Relaxed structures: Ca2ScPt7P3

One point defect at a time was put into Ca2ScPt7P3: Pt-on-P antisite (4-fold site); Pt vacancy (site 1 of 4); Sc-on-Pt antisite (site 2 of 4). The perfect cell has 26 atoms. Its lattice was held, and the atoms relaxed.

A neutral Pt-on-P antisite (4-fold site) in Ca2ScPt7P3 (I-4m2), 26-atom cell, relaxed in r2SCAN:
{"group": "C222", "cell": {"a": 5.712, "b": 27.153, "c": 5.712}, "sites": [["Ca", "8l", 0.2443, 0.4155, 0.7542], ["P", "2d", 0, 0, 0.5], ["P", "8l", 0.2457, 0.1304, 0.2537], ["Pt", "2b", 0, 0.5, 0], ["Pt", "4g", 0, 0.1768, 0], ["Pt", "4g", 0, 0.3223, 0], ["Pt", "4h", 0, 0.1784, 0.5], ["Pt", "4h", 0, 0.3234, 0.5], ["Pt", "4k", 0.25, 0.25, 0.2492], ["Pt", "8l", 0.2304, 0.0479, 0.2673], ["Sc", "4k", 0.25, 0.25, 0.7498]]}

A neutral Pt-on-P antisite (4-fold site) in Ca2ScPt7P3 (I-4m2), 26-atom cell, relaxed in PBEsol:
{"group": "C222", "cell": {"a": 5.677, "b": 26.994, "c": 5.677}, "sites": [["Ca", "8l", 0.2445, 0.4153, 0.7538], ["P", "2d", 0, 0, 0.5], ["P", "8l", 0.2457, 0.1302, 0.2537], ["Pt", "2b", 0, 0.5, 0], ["Pt", "4g", 0, 0.177, 0], ["Pt", "4g", 0, 0.3223, 0], ["Pt", "4h", 0, 0.1785, 0.5], ["Pt", "4h", 0, 0.3232, 0.5], ["Pt", "4k", 0.25, 0.25, 0.249], ["Pt", "8l", 0.2307, 0.0476, 0.2668], ["Sc", "4k", 0.25, 0.25, 0.7499]]}

A neutral Pt vacancy (site 1 of 4) in Ca2ScPt7P3 (I-4m2), 26-atom cell, relaxed in r2SCAN:
{"group": "C222", "cell": {"a": 5.712, "b": 27.153, "c": 5.712}, "sites": [["Ca", "4g", 0, 0.1674, 0], ["Ca", "4h", 0, 0.3326, 0.5], ["P", "4g", 0, 0.379, 0], ["P", "4h", 0, 0.1236, 0.5], ["P", "4k", 0.25, 0.25, 0.7528], ["Pt", "2d", 0, 0, 0.5], ["Pt", "4g", 0, 0.2941, 0], ["Pt", "4h", 0, 0.2077, 0.5], ["Pt", "8l", 0.2487, 0.4271, 0.7514], ["Pt", "8l", 0.2492, 0.0747, 0.2508], ["Sc", "2a", 0, 0, 0], ["Sc", "2c", 0, 0.5, 0.5]]}

A neutral Pt vacancy (site 1 of 4) in Ca2ScPt7P3 (I-4m2), 26-atom cell, relaxed in PBEsol:
{"group": "C222", "cell": {"a": 5.677, "b": 26.994, "c": 5.677}, "sites": [["Ca", "4g", 0, 0.1671, 0], ["Ca", "4h", 0, 0.3328, 0.5], ["P", "4g", 0, 0.3788, 0], ["P", "4h", 0, 0.1239, 0.5], ["P", "4k", 0.25, 0.25, 0.7534], ["Pt", "2d", 0, 0, 0.5], ["Pt", "4g", 0, 0.2937, 0], ["Pt", "4h", 0, 0.2084, 0.5], ["Pt", "8l", 0.2491, 0.0745, 0.2508], ["Pt", "8l", 0.2492, 0.427, 0.7509], ["Sc", "2a", 0, 0, 0], ["Sc", "2c", 0, 0.5, 0.5]]}

A neutral Sc-on-Pt antisite (site 2 of 4) in Ca2ScPt7P3 (I-4m2), 26-atom cell, relaxed in r2SCAN:
26
Lattice="4.0391 4.0391 0 4.0391 -4.0391 0 -2.0195 2.0195 -13.5767" pbc="T T T"
Pt 4.022 -0.019 -13.56
Sc 6.052 2.012 -13.565
Pt 4.039 4.026 -13.569
Pt -0.004 1.959 -11.574
Pt 4.027 1.958 -11.572
Pt 2.011 3.985 -11.583
Pt 2.013 -0.046 -11.532
P 4.054 -0.1 -10.239
P 4.011 3.942 -10.246
Ca 6.052 1.87 -9.189
Ca 2.013 1.828 -9.034
Pt 4.073 -0.225 -7.933
Pt 3.993 3.814 -7.938
P 0.006 1.781 -6.758
P 4.018 1.783 -6.759
Sc 2.013 -0.894 -6.124
Pt 2.012 1.891 -5.551
Ca 4.271 0.15 -4.352
Ca 3.793 4.187 -4.354
P 2.012 -1.762 -3.536
P 2.012 2.048 -3.236
Pt 3.992 -1.981 -2.004
Pt 2.011 0.044 -1.959
Pt 4.071 2.06 -1.998
Pt 6.052 0.039 -1.95
Sc 4.03 -0.013 0.001

A neutral Sc-on-Pt antisite (site 2 of 4) in Ca2ScPt7P3 (I-4m2), 26-atom cell, relaxed in PBEsol:
26
Lattice="4.0145 4.0145 0 4.0145 -4.0145 0 -2.0073 2.0073 -13.4968" pbc="T T T"
Pt 3.998 -0.01 -13.484
Sc 6.015 2.004 -13.488
Pt 4.015 4.005 -13.49
Pt 2 -0.042 -11.468
Pt -0.004 1.952 -11.508
Pt 4.003 1.951 -11.505
Pt 2 3.966 -11.52
P 4.033 -0.095 -10.17
P 3.982 3.922 -10.176
Ca 6.015 1.863 -9.127
Ca 2.001 1.802 -8.97
Pt 4.068 -0.231 -7.874
Pt 3.949 3.784 -7.878
P -0.015 1.764 -6.704
P 4.015 1.765 -6.704
Sc 2 -0.867 -6.083
Pt 2 1.887 -5.545
Ca 4.244 0.138 -4.338
Ca 3.77 4.15 -4.339
P 1.999 -1.772 -3.506
P 2 2.035 -3.235
Pt 3.971 -1.968 -1.994
Pt 1.999 0.042 -1.953
Pt 4.043 2.048 -1.987
Pt 6.015 0.047 -1.95
Sc 4.006 -0.009 -0.002
